K2AuFeH6 (P4/mmm)

This crystal was derived from K2CuFeF6 (P4/mmm; itself made from TlNiF3 by substitution) by replacing F by H, then replacing Cu by Au.

GPAW relaxed the cell in PBE, with GPAW's PBE PAW data sets, plane waves to 550 eV, Gaussian smearing of 0.1 eV. That geometry also served for r2SCAN (Quantum ESPRESSO). A copy was also relaxed with the machine-learned potential PET-OMat-S and AM05 (VASP).

Computing times, on virtual CPUs of a shared server
Method | k-points | One run
PBE (GPAW) | 10×10×4 | 2.4 min on 4 CPUs
AM05 (VASP) | 10×10×4 | not given
r2SCAN (Quantum ESPRESSO) | 10×10×4 | not given
PET-OMat-S | n/a | under 1 s on 1 CPU
One run is the wall time to compute the 10-atom cell from scratch, at fixed geometry with those k-points, plus any analysis of its bands, orbitals and charges, which differs between methods.

The density of states is a broadened average over interpolated bands, and can be 20% or more from the value at the Fermi level itself. Bulk K2AuFeH6 was computed with parallel spins. At its relaxed geometry under PBE, the lower of two antiparallel starts ends within 15 meV per magnetic atom, so the true order is left open.

Property | PBE | PET-OMat-S | r2SCAN | AM05
Formation energy (eV/atom) | −0.018 | −0.045 | n/a | 0.011
Spin moment per atom (μB) | 0.22 | n/a | 0.27 | 0.18
Volume per atom (Å³) | 12.54 | 12.44 | n/a | 11.97
Bulk modulus (GPa) | n/a | 36 | n/a | n/a
Density of states at E_F (states/eV per atom) | 0.51 | n/a | 0.37 | 0.53
Highest phonon at Γ (cm⁻¹) | n/a | 1598 | n/a | n/a

It has no band gap in PBE, and the states at the Fermi level are mainly Fe d.

At 0 K, local-orbital PBEsol in the program SIESTA finds no imaginary vibration at the zone centre.

Tetragonal, P4/mmm (No. 123), with a = 3.650 Å, c = 9.415 Å
H 2g (0, 0, 0.328), 2f (0, 1/2, 0), 2e (0, 1/2, 1/2)
K 2h (1/2, 1/2, 0.258)
Fe 1b (0, 0, 1/2)
Au 1a (0, 0, 0)